Relaxed structures: Cd2Mg6S5Te3

Biaxial strain was applied to Cd2Mg6S5Te3 in the (0001) plane. Positive strain is tensile. Indices refer to the conventional cell of the ordered crystal (P3m1). The atoms and the rest of the lattice relaxed, so that the only stress is the imposed one.

Cd2Mg6S5Te3 (P3m1), relaxed in HSE06 (VASP):
{"group": "P3m1", "cell": {"a": 4.238, "c": 27.819}, "sites": [["Cd", "1a", 0, 0, 0.016], ["Cd", "1a", 0, 0, 0.7544], ["Mg", "1a", 0, 0, 0.2417], ["Mg", "1a", 0, 0, 0.4958], ["Mg", "1b", "1/3", "2/3", 0.131], ["Mg", "1b", "1/3", "2/3", 0.6377], ["Mg", "1c", "2/3", "1/3", 0.3541], ["Mg", "1c", "2/3", "1/3", 0.8701], ["S", "1a", 0, 0, 0.1074], ["S", "1a", 0, 0, 0.3299], ["S", "1a", 0, 0, 0.8466], ["S", "1b", "1/3", "2/3", 0.2185], ["S", "1b", "1/3", "2/3", 0.7257], ["Te", "1a", 0, 0, 0.5961], ["Te", "1c", "2/3", "1/3", 0.4545], ["Te", "1c", "2/3", "1/3", 0.9706]]}

Cd2Mg6S5Te3 (P3m1), -1% biaxial strain in the (0001) plane, relaxed in HSE06 (VASP):
{"group": "P3m1", "cell": {"a": 4.195, "c": 28.037}, "sites": [["Cd", "1a", 0, 0, 0.0164], ["Cd", "1a", 0, 0, 0.7549], ["Mg", "1a", 0, 0, 0.2423], ["Mg", "1a", 0, 0, 0.4963], ["Mg", "1b", "1/3", "2/3", 0.1312], ["Mg", "1b", "1/3", "2/3", 0.638], ["Mg", "1c", "2/3", "1/3", 0.3546], ["Mg", "1c", "2/3", "1/3", 0.8705], ["S", "1a", 0, 0, 0.1069], ["S", "1a", 0, 0, 0.3297], ["S", "1a", 0, 0, 0.8462], ["S", "1b", "1/3", "2/3", 0.2181], ["S", "1b", "1/3", "2/3", 0.7252], ["Te", "1a", 0, 0, 0.5955], ["Te", "1c", "2/3", "1/3", 0.4541], ["Te", "1c", "2/3", "1/3", 0.97]]}

Cd2Mg6S5Te3 (P3m1), -1% biaxial strain in the (0001) plane, relaxed in PBEsol (VASP):
{"group": "P3m1", "cell": {"a": 4.18, "c": 27.897}, "sites": [["Cd", "1a", 0, 0, 0.0164], ["Cd", "1a", 0, 0, 0.7557], ["Mg", "1a", 0, 0, 0.2413], ["Mg", "1a", 0, 0, 0.4965], ["Mg", "1b", "1/3", "2/3", 0.1301], ["Mg", "1b", "1/3", "2/3", 0.6392], ["Mg", "1c", "2/3", "1/3", 0.3538], ["Mg", "1c", "2/3", "1/3", 0.8704], ["S", "1a", 0, 0, 0.1064], ["S", "1a", 0, 0, 0.3291], ["S", "1a", 0, 0, 0.8467], ["S", "1b", "1/3", "2/3", 0.2174], ["S", "1b", "1/3", "2/3", 0.7269], ["Te", "1a", 0, 0, 0.5961], ["Te", "1c", "2/3", "1/3", 0.4536], ["Te", "1c", "2/3", "1/3", 0.9703]]}

Cd2Mg6S5Te3 (P3m1), -1% biaxial strain in the (0001) plane, relaxed in r2SCAN (VASP):
{"group": "P3m1", "cell": {"a": 4.195, "c": 28.019}, "sites": [["Cd", "1a", 0, 0, 0.0165], ["Cd", "1a", 0, 0, 0.755], ["Mg", "1a", 0, 0, 0.2422], ["Mg", "1a", 0, 0, 0.4963], ["Mg", "1b", "1/3", "2/3", 0.1311], ["Mg", "1b", "1/3", "2/3", 0.638], ["Mg", "1c", "2/3", "1/3", 0.3545], ["Mg", "1c", "2/3", "1/3", 0.8703], ["S", "1a", 0, 0, 0.107], ["S", "1a", 0, 0, 0.3296], ["S", "1a", 0, 0, 0.8463], ["S", "1b", "1/3", "2/3", 0.2181], ["S", "1b", "1/3", "2/3", 0.7253], ["Te", "1a", 0, 0, 0.5956], ["Te", "1c", "2/3", "1/3", 0.4541], ["Te", "1c", "2/3", "1/3", 0.9699]]}

Cd2Mg6S5Te3 (P3m1), -0.5% biaxial strain in the (0001) plane, relaxed in HSE06 (VASP):
{"group": "P3m1", "cell": {"a": 4.217, "c": 27.928}, "sites": [["Cd", "1a", 0, 0, 0.0162], ["Cd", "1a", 0, 0, 0.7546], ["Mg", "1a", 0, 0, 0.242], ["Mg", "1a", 0, 0, 0.496], ["Mg", "1b", "1/3", "2/3", 0.1311], ["Mg", "1b", "1/3", "2/3", 0.6378], ["Mg", "1c", "2/3", "1/3", 0.3544], ["Mg", "1c", "2/3", "1/3", 0.8703], ["S", "1a", 0, 0, 0.1071], ["S", "1a", 0, 0, 0.3298], ["S", "1a", 0, 0, 0.8464], ["S", "1b", "1/3", "2/3", 0.2183], ["S", "1b", "1/3", "2/3", 0.7255], ["Te", "1a", 0, 0, 0.5958], ["Te", "1c", "2/3", "1/3", 0.4543], ["Te", "1c", "2/3", "1/3", 0.9703]]}

Cd2Mg6S5Te3 (P3m1), -0.5% biaxial strain in the (0001) plane, relaxed in PBEsol (VASP):
{"group": "P3m1", "cell": {"a": 4.201, "c": 27.778}, "sites": [["Cd", "1a", 0, 0, 0.0162], ["Cd", "1a", 0, 0, 0.7555], ["Mg", "1a", 0, 0, 0.241], ["Mg", "1a", 0, 0, 0.4963], ["Mg", "1b", "1/3", "2/3", 0.13], ["Mg", "1b", "1/3", "2/3", 0.6391], ["Mg", "1c", "2/3", "1/3", 0.3535], ["Mg", "1c", "2/3", "1/3", 0.8702], ["S", "1a", 0, 0, 0.1067], ["S", "1a", 0, 0, 0.3292], ["S", "1a", 0, 0, 0.8469], ["S", "1b", "1/3", "2/3", 0.2177], ["S", "1b", "1/3", "2/3", 0.7272], ["Te", "1a", 0, 0, 0.5963], ["Te", "1c", "2/3", "1/3", 0.4537], ["Te", "1c", "2/3", "1/3", 0.9706]]}

Cd2Mg6S5Te3 (P3m1), -0.5% biaxial strain in the (0001) plane, relaxed in r2SCAN (VASP):
{"group": "P3m1", "cell": {"a": 4.216, "c": 27.91}, "sites": [["Cd", "1a", 0, 0, 0.0163], ["Cd", "1a", 0, 0, 0.7547], ["Mg", "1a", 0, 0, 0.242], ["Mg", "1a", 0, 0, 0.4961], ["Mg", "1b", "1/3", "2/3", 0.131], ["Mg", "1b", "1/3", "2/3", 0.6379], ["Mg", "1c", "2/3", "1/3", 0.3543], ["Mg", "1c", "2/3", "1/3", 0.8701], ["S", "1a", 0, 0, 0.1073], ["S", "1a", 0, 0, 0.3298], ["S", "1a", 0, 0, 0.8465], ["S", "1b", "1/3", "2/3", 0.2183], ["S", "1b", "1/3", "2/3", 0.7255], ["Te", "1a", 0, 0, 0.5959], ["Te", "1c", "2/3", "1/3", 0.4543], ["Te", "1c", "2/3", "1/3", 0.9702]]}

Cd2Mg6S5Te3 (P3m1), +0.5% biaxial strain in the (0001) plane, relaxed in HSE06 (VASP):
{"group": "P3m1", "cell": {"a": 4.259, "c": 27.71}, "sites": [["Cd", "1a", 0, 0, 0.0158], ["Cd", "1a", 0, 0, 0.7541], ["Mg", "1a", 0, 0, 0.2415], ["Mg", "1a", 0, 0, 0.4956], ["Mg", "1b", "1/3", "2/3", 0.1309], ["Mg", "1b", "1/3", "2/3", 0.6376], ["Mg", "1c", "2/3", "1/3", 0.3538], ["Mg", "1c", "2/3", "1/3", 0.8699], ["S", "1a", 0, 0, 0.1076], ["S", "1a", 0, 0, 0.33], ["S", "1a", 0, 0, 0.8467], ["S", "1b", "1/3", "2/3", 0.2187], ["S", "1b", "1/3", "2/3", 0.726], ["Te", "1a", 0, 0, 0.5963], ["Te", "1c", "2/3", "1/3", 0.4547], ["Te", "1c", "2/3", "1/3", 0.9708]]}

Cd2Mg6S5Te3 (P3m1), +0.5% biaxial strain in the (0001) plane, relaxed in PBEsol (VASP):
{"group": "P3m1", "cell": {"a": 4.243, "c": 27.539}, "sites": [["Cd", "1a", 0, 0, 0.0158], ["Cd", "1a", 0, 0, 0.7549], ["Mg", "1a", 0, 0, 0.2403], ["Mg", "1a", 0, 0, 0.4958], ["Mg", "1b", "1/3", "2/3", 0.1298], ["Mg", "1b", "1/3", "2/3", 0.6388], ["Mg", "1c", "2/3", "1/3", 0.3528], ["Mg", "1c", "2/3", "1/3", 0.8697], ["S", "1a", 0, 0, 0.1073], ["S", "1a", 0, 0, 0.3293], ["S", "1a", 0, 0, 0.8473], ["S", "1b", "1/3", "2/3", 0.2181], ["S", "1b", "1/3", "2/3", 0.7277], ["Te", "1a", 0, 0, 0.5969], ["Te", "1c", "2/3", "1/3", 0.4541], ["Te", "1c", "2/3", "1/3", 0.9712]]}

Cd2Mg6S5Te3 (P3m1), +0.5% biaxial strain in the (0001) plane, relaxed in r2SCAN (VASP):
{"group": "P3m1", "cell": {"a": 4.259, "c": 27.692}, "sites": [["Cd", "1a", 0, 0, 0.0159], ["Cd", "1a", 0, 0, 0.7541], ["Mg", "1a", 0, 0, 0.2415], ["Mg", "1a", 0, 0, 0.4956], ["Mg", "1b", "1/3", "2/3", 0.1308], ["Mg", "1b", "1/3", "2/3", 0.6376], ["Mg", "1c", "2/3", "1/3", 0.3538], ["Mg", "1c", "2/3", "1/3", 0.8696], ["S", "1a", 0, 0, 0.1078], ["S", "1a", 0, 0, 0.33], ["S", "1a", 0, 0, 0.8467], ["S", "1b", "1/3", "2/3", 0.2187], ["S", "1b", "1/3", "2/3", 0.726], ["Te", "1a", 0, 0, 0.5964], ["Te", "1c", "2/3", "1/3", 0.4547], ["Te", "1c", "2/3", "1/3", 0.9707]]}

Cd2Mg6S5Te3 (P3m1), +1% biaxial strain in the (0001) plane, relaxed in HSE06 (VASP):
{"group": "P3m1", "cell": {"a": 4.28, "c": 27.6}, "sites": [["Cd", "1a", 0, 0, 0.0156], ["Cd", "1a", 0, 0, 0.7539], ["Mg", "1a", 0, 0, 0.2412], ["Mg", "1a", 0, 0, 0.4953], ["Mg", "1b", "1/3", "2/3", 0.1308], ["Mg", "1b", "1/3", "2/3", 0.6374], ["Mg", "1c", "2/3", "1/3", 0.3536], ["Mg", "1c", "2/3", "1/3", 0.8697], ["S", "1a", 0, 0, 0.1079], ["S", "1a", 0, 0, 0.3301], ["S", "1a", 0, 0, 0.8469], ["S", "1b", "1/3", "2/3", 0.2189], ["S", "1b", "1/3", "2/3", 0.7262], ["Te", "1a", 0, 0, 0.5966], ["Te", "1c", "2/3", "1/3", 0.4549], ["Te", "1c", "2/3", "1/3", 0.9711]]}

Cd2Mg6S5Te3 (P3m1), +1% biaxial strain in the (0001) plane, relaxed in PBEsol (VASP):
{"group": "P3m1", "cell": {"a": 4.264, "c": 27.419}, "sites": [["Cd", "1a", 0, 0, 0.0156], ["Cd", "1a", 0, 0, 0.7546], ["Mg", "1a", 0, 0, 0.24], ["Mg", "1a", 0, 0, 0.4955], ["Mg", "1b", "1/3", "2/3", 0.1297], ["Mg", "1b", "1/3", "2/3", 0.6387], ["Mg", "1c", "2/3", "1/3", 0.3525], ["Mg", "1c", "2/3", "1/3", 0.8695], ["S", "1a", 0, 0, 0.1076], ["S", "1a", 0, 0, 0.3294], ["S", "1a", 0, 0, 0.8475], ["S", "1b", "1/3", "2/3", 0.2183], ["S", "1b", "1/3", "2/3", 0.728], ["Te", "1a", 0, 0, 0.5972], ["Te", "1c", "2/3", "1/3", 0.4543], ["Te", "1c", "2/3", "1/3", 0.9715]]}

Cd2Mg6S5Te3 (P3m1), +1% biaxial strain in the (0001) plane, relaxed in r2SCAN (VASP):
{"group": "P3m1", "cell": {"a": 4.28, "c": 27.583}, "sites": [["Cd", "1a", 0, 0, 0.0157], ["Cd", "1a", 0, 0, 0.7538], ["Mg", "1a", 0, 0, 0.2412], ["Mg", "1a", 0, 0, 0.4954], ["Mg", "1b", "1/3", "2/3", 0.1307], ["Mg", "1b", "1/3", "2/3", 0.6375], ["Mg", "1c", "2/3", "1/3", 0.3536], ["Mg", "1c", "2/3", "1/3", 0.8694], ["S", "1a", 0, 0, 0.108], ["S", "1a", 0, 0, 0.3301], ["S", "1a", 0, 0, 0.8469], ["S", "1b", "1/3", "2/3", 0.2189], ["S", "1b", "1/3", "2/3", 0.7262], ["Te", "1a", 0, 0, 0.5967], ["Te", "1c", "2/3", "1/3", 0.455], ["Te", "1c", "2/3", "1/3", 0.9709]]}

Cd2Mg6S5Te3 (P3m1), +1% biaxial strain in the (0001) plane, other dimensions held, relaxed in HSE06 (VASP):
{"group": "P3m1", "cell": {"a": 4.28, "c": 27.819}, "sites": [["Cd", "1a", 0, 0, 0.0156], ["Cd", "1a", 0, 0, 0.7541], ["Mg", "1a", 0, 0, 0.2415], ["Mg", "1a", 0, 0, 0.4956], ["Mg", "1b", "1/3", "2/3", 0.1309], ["Mg", "1b", "1/3", "2/3", 0.6376], ["Mg", "1c", "2/3", "1/3", 0.354], ["Mg", "1c", "2/3", "1/3", 0.8699], ["S", "1a", 0, 0, 0.1074], ["S", "1a", 0, 0, 0.3299], ["S", "1a", 0, 0, 0.8466], ["S", "1b", "1/3", "2/3", 0.2186], ["S", "1b", "1/3", "2/3", 0.7259], ["Te", "1a", 0, 0, 0.5965], ["Te", "1c", "2/3", "1/3", 0.4549], ["Te", "1c", "2/3", "1/3", 0.971]]}

Cd2Mg6S5Te3 (P3m1), +1% biaxial strain in the (0001) plane, other dimensions held, relaxed in PBEsol (VASP):
{"group": "P3m1", "cell": {"a": 4.264, "c": 27.659}, "sites": [["Cd", "1a", 0, 0, 0.0156], ["Cd", "1a", 0, 0, 0.7549], ["Mg", "1a", 0, 0, 0.2404], ["Mg", "1a", 0, 0, 0.4958], ["Mg", "1b", "1/3", "2/3", 0.1297], ["Mg", "1b", "1/3", "2/3", 0.6388], ["Mg", "1c", "2/3", "1/3", 0.353], ["Mg", "1c", "2/3", "1/3", 0.8698], ["S", "1a", 0, 0, 0.1071], ["S", "1a", 0, 0, 0.3293], ["S", "1a", 0, 0, 0.8472], ["S", "1b", "1/3", "2/3", 0.218], ["S", "1b", "1/3", "2/3", 0.7277], ["Te", "1a", 0, 0, 0.597], ["Te", "1c", "2/3", "1/3", 0.4544], ["Te", "1c", "2/3", "1/3", 0.9714]]}

Cd2Mg6S5Te3 (P3m1), +1% biaxial strain in the (0001) plane, other dimensions held, relaxed in r2SCAN (VASP):
{"group": "P3m1", "cell": {"a": 4.28, "c": 27.802}, "sites": [["Cd", "1a", 0, 0, 0.0157], ["Cd", "1a", 0, 0, 0.754], ["Mg", "1a", 0, 0, 0.2415], ["Mg", "1a", 0, 0, 0.4956], ["Mg", "1b", "1/3", "2/3", 0.1308], ["Mg", "1b", "1/3", "2/3", 0.6376], ["Mg", "1c", "2/3", "1/3", 0.3539], ["Mg", "1c", "2/3", "1/3", 0.8697], ["S", "1a", 0, 0, 0.1076], ["S", "1a", 0, 0, 0.33], ["S", "1a", 0, 0, 0.8466], ["S", "1b", "1/3", "2/3", 0.2186], ["S", "1b", "1/3", "2/3", 0.7259], ["Te", "1a", 0, 0, 0.5965], ["Te", "1c", "2/3", "1/3", 0.4549], ["Te", "1c", "2/3", "1/3", 0.9709]]}
